Relaxed structures: ZrTiSi2

In ZrTiSi2, every Ti atom was replaced by Nb, Hf or Ta. Each began in the structure of ZrTiSi2, and the atoms and the lattice relaxed within its symmetry.

ZrHfSi2 (Pm), held on the lattice of ZrTiSi2, relaxed in PBEsol (VASP):
{"group": "Pm", "cell": {"a": 5.137, "b": 3.702, "c": 13.434, "beta": 90.65}, "sites": [["Hf", "1a", 0.6244, 0, 0.6641], ["Hf", "1a", 0.6248, 0, 0.1611], ["Hf", "1a", 0.8729, 0, 0.9121], ["Hf", "1b", 0.3754, 0.5, 0.8374], ["Si", "1a", 0.1381, 0, 0.7301], ["Si", "1a", 0.1381, 0, 0.2278], ["Si", "1a", 0.3613, 0, 0.9773], ["Si", "1a", 0.3621, 0, 0.4797], ["Si", "1b", 0.6389, 0.5, 0.0204], ["Si", "1b", 0.6391, 0.5, 0.5227], ["Si", "1b", 0.861, 0.5, 0.7722], ["Si", "1b", 0.8614, 0.5, 0.2698], ["Zr", "1a", 0.8732, 0, 0.4122], ["Zr", "1b", 0.1267, 0.5, 0.0863], ["Zr", "1b", 0.1272, 0.5, 0.5893], ["Zr", "1b", 0.3754, 0.5, 0.3374]]}
